Relaxed structures: InSb

In InSb, every Sb atom was replaced by Al or As. Each began in the structure of InSb, and the atoms and the lattice relaxed within its symmetry.

InSb (C2/m), unstable to distortion according to a learned potential, relaxed in PBE (Quantum ESPRESSO):
{"group": "C2/m", "cell": {"a": 5.277, "b": 4.073, "c": 5.173, "beta": 95.15}, "sites": [["In", "2d", 0, 0.5, 0.5], ["Sb", "2a", 0, 0, 0]]}

InSb (C2/m), unstable to distortion according to a learned potential, relaxed in LDA (SIESTA):
{"group": "C2/m", "cell": {"a": 5.244, "b": 3.976, "c": 5.025, "beta": 96.02}, "sites": [["In", "2d", 0, 0.5, 0.5], ["Sb", "2a", 0, 0, 0]]}

InAl (Cmmm), unstable to distortion according to a learned potential, relaxed in PBE (Quantum ESPRESSO):
{"group": "Cmmm", "cell": {"a": 4.536, "b": 4.556, "c": 4.302}, "sites": [["Al", "2a", 0, 0, 0], ["In", "2c", 0, 0.5, 0.5]]}

InAl (started in Cmmm), unstable to distortion according to a learned potential, relaxed in r2SCAN (VASP):
{"group": "C2/m", "cell": {"a": 4.43, "b": 4.43, "c": 4.324, "beta": 90.01}, "sites": [["Al", "2a", 0, 0, 0], ["In", "2d", 0, 0.5, 0.5]]}

InAl (Cmmm), unstable to distortion according to a learned potential, relaxed in LDA (SIESTA):
{"group": "Cmmm", "cell": {"a": 4.377, "b": 4.433, "c": 4.24}, "sites": [["Al", "2a", 0, 0, 0], ["In", "2c", 0, 0.5, 0.5]]}

InAs (C2/m), held on the lattice of InSb, relaxed in PBE (Quantum ESPRESSO):
{"group": "C2/m", "cell": {"a": 5.278, "b": 4.073, "c": 5.173, "beta": 95.18}, "sites": [["As", "2a", 0, 0, 0], ["In", "2d", 0, 0.5, 0.5]]}

InAs (C2/m), held on the lattice of InSb, relaxed in r2SCAN (VASP):
{"group": "C2/m", "cell": {"a": 5.372, "b": 4.064, "c": 5.009, "beta": 96.72}, "sites": [["As", "2a", 0, 0, 0], ["In", "2d", 0, 0.5, 0.5]]}

InAs (C2/m), held on the lattice of InSb, relaxed in LDA (SIESTA):
{"group": "C2/m", "cell": {"a": 5.244, "b": 3.976, "c": 5.024, "beta": 96.01}, "sites": [["As", "2a", 0, 0, 0], ["In", "2d", 0, 0.5, 0.5]]}
